Relaxed structures: InAlAs2

One point defect at a time was put into InAlAs2: Al-on-In antisite; As vacancy; As interstitial. The perfect cell has 32 atoms. Its lattice was held, and the atoms relaxed.

InAlAs2 (P-4m2), relaxed in PBEsol (VASP):
{"group": "P-4m2", "cell": {"a": 4.158, "c": 5.874}, "sites": [["Al", "1c", 0.5, 0.5, 0.5], ["As", "2g", 0, 0.5, 0.7292], ["In", "1a", 0, 0, 0]]}

A neutral Al-on-In antisite in InAlAs2 (P-4m2), 32-atom cell, relaxed in PBEsol (VASP):
{"group": "I-42m", "cell": {"a": 11.76, "c": 11.748}, "sites": [["Al", "2a", 0, 0, 0], ["Al", "16j", 0.0004, 0.2482, 0.7521], ["As", "8i", 0.1184, 0.1184, 0.1286], ["As", "8i", 0.126, 0.126, 0.6349], ["As", "16j", 0.1246, 0.3739, 0.3637], ["In", "2b", 0, 0, 0.5], ["In", "4c", 0, 0.5, 0], ["In", "8i", 0.2481, 0.2481, 0.0001]]}

A neutral As vacancy in InAlAs2 (P-4m2), 32-atom cell, spin-polarized, relaxed in PBEsol (VASP):
{"group": "Fmm2", "cell": {"a": 16.631, "b": 16.631, "c": 11.748}, "sites": [["Al", "8d", 0.125, 0, 0.3759], ["Al", "8d", 0.1346, 0, 0.877], ["Al", "16e", 0.1221, 0.2485, 0.3734], ["As", "4a", 0, 0, 0.2591], ["As", "8b", 0.25, 0.25, 0.2617], ["As", "8c", 0, 0.24, 0.7536], ["As", "8d", 0.2475, 0, 0.2536], ["As", "16e", 0.1191, 0.1237, 0.4926], ["As", "16e", 0.1237, 0.1254, 0.9869], ["In", "8c", 0, 0.0944, 0.6454], ["In", "8c", 0, 0.128, 0.1264], ["In", "16e", 0.2477, 0.127, 0.6204]]}

A neutral As interstitial in InAlAs2 (P-4m2), 32-atom cell, spin-polarized, relaxed in PBEsol (VASP):
{"group": "Fmm2", "cell": {"a": 16.631, "b": 16.631, "c": 11.748}, "sites": [["Al", "8d", 0.119, 0, 0.1388], ["Al", "8d", 0.1371, 0, 0.6476], ["Al", "16e", 0.1278, 0.2471, 0.6319], ["As", "4a", 0, 0, 0.0192], ["As", "8b", 0.25, 0.25, 0.0162], ["As", "8c", 0, 0.2489, 0.5243], ["As", "8d", 0.0737, 0, 0.4653], ["As", "8d", 0.2407, 0, 0.0262], ["As", "16e", 0.1254, 0.126, 0.7537], ["As", "16e", 0.1275, 0.1287, 0.2444], ["In", "8c", 0, 0.1264, 0.888], ["In", "8c", 0, 0.1351, 0.3741], ["In", "16e", 0.2492, 0.1229, 0.3874]]}
